Relaxed structures: In2SeS

In a sheet of In2SeS, every In atom was replaced by Al or Ga. Each began in the structure of In2SeS, and the atoms and the in-plane lattice relaxed within its symmetry.

A sheet of In2SeS, relaxed in PBE (GPAW):
12
Lattice="10.5416 -0.0008 0 -0.7541 3.9163 0 0 0 18.4518" pbc="T T F"
Se 9.749 3.908 6.46
S 6.704 1.291 6.681
S 3.008 2.61 6.661
In 2.247 0.433 7.778
In 8.971 1.728 7.783
In 5.232 3.038 7.836
In 2.199 0.423 10.595
In 9.02 1.737 10.599
In 5.233 3.038 10.654
S 9.75 3.908 11.733
Se 2.937 2.596 11.938
Se 6.775 1.305 11.96

A sheet of Al2SeS, relaxed in PBE (GPAW):
12
Lattice="9.7264 -0.0016 0 -0.6961 3.615 0 0 0 18.0452" pbc="T T F"
Se 8.995 3.607 6.495
S 6.18 1.19 6.713
S 2.78 2.41 6.697
Al 2.088 0.402 7.707
Al 8.265 1.592 7.707
Al 4.827 2.804 7.752
Al 2.018 0.389 10.299
Al 8.332 1.604 10.298
Al 4.829 2.804 10.346
S 8.995 3.607 11.316
Se 6.254 1.204 11.546
Se 2.705 2.395 11.529

A sheet of Ga2SeS, relaxed in PBE (GPAW):
12
Lattice="9.866 -0.0016 0 -0.7061 3.667 0 0 0 17.8916" pbc="T T F"
Se 9.123 3.658 6.465
S 6.272 1.208 6.669
S 2.818 2.444 6.652
Ga 2.11 0.406 7.689
Ga 8.391 1.616 7.685
Ga 4.896 2.844 7.739
Ga 2.052 0.395 10.166
Ga 8.446 1.626 10.161
Ga 4.899 2.845 10.217
S 9.125 3.659 11.211
Se 6.343 1.221 11.422
Se 2.746 2.43 11.404
